Crystal record: Pb4Zn2N2AsP (Pm)

Pb4Zn2N2AsP was modelled from Sr2ZnNAs (P21/m) by replacing 50% of the As by P in an ordered pattern, then replacing Sr by Pb.

VASP relaxed the cell in HSE06, with PBE PAW potentials (N, P, Zn, As, Pb_d), a 520 eV cutoff, Gaussian smearing of 0.02 eV, 25% exact exchange screened at 0.2 1/Å, and energies, forces and stresses corrected to twice the k-points along each axis by r2SCAN's change. A copy was also relaxed with r2SCAN (VASP).

Computing times, on virtual CPUs of a shared AMD EPYC server
Method | k-points | One run
HSE06 (VASP) | 3×4×2 | 9.6 min on 16 CPUs
r2SCAN (VASP) | 4×7×3 | 4 min on 6 CPUs
mBEEF (VASP) | 4×7×3 | 9.4 min on 2 CPUs
mBJ (VASP) | 4×7×3 | 31 min on 1 CPU
PBEsol0 (VASP) | 2×4×2 | 3.9 min on 16 CPUs
One run is the wall time to compute the 10-atom cell from scratch, at fixed geometry with those k-points, plus any analysis of its bands, orbitals and charges, which differs between methods. Semilocal runs correct the energies, forces and stresses of HSE06 (VASP) for a coarse k-mesh, and a single run's time leaves them out.

An atom moved by 1.3 Å as the cell relaxed, so its bonds may not be those that it was built with. The cell's proportions changed by 43% as it relaxed. Spin-orbit coupling is left out of the properties listed below, though the crystal holds Pb. The formation energy's elemental references include orthorhombic P. The HSE06 k-mesh is coarse, which can put its gap about 0.05 eV off.

The crystal is monoclinic (Pm). Its primitive cell in JSON:
{"lattice_angstrom": [[6.2903, 0.0, -0.9184], [0.0, 3.8425, 0.0], [-3.5589, 0.0, 10.174]], "species": ["N", "N", "Zn", "Zn", "P", "As", "Pb", "Pb", "Pb", "Pb"], "fractional": [[0.7997, 0.75, 0.9415], [0.2182, 0.25, 0.0629], [0.5059, 0.75, 0.7738], [0.4953, 0.25, 0.239], [0.6865, 0.75, 0.3818], [0.3516, 0.25, 0.6116], [0.1273, 0.75, 0.3947], [0.7944, 0.25, 0.5904], [0.1519, 0.75, 0.9284], [0.8693, 0.25, 0.0759]]}

At 0 K, the machine-learned potential MACE-MPA-0+D3(BJ) finds a vibration that is very soft or unstable. In HSE06 it is unstable against its elements.

Method | Band gap (eV) | Formation energy (eV/atom) | Volume per atom (Å³)
HSE06 | 0.51 | 0.205 | 23.33
r2SCAN | 0.25 | 0.110 | 23.07

The hybrid PBEsol0 in the program VASP disagrees on the band gap, giving 1.02 eV. PBEsol in the program Quantum ESPRESSO disagrees on the band gap, giving 0.00 eV.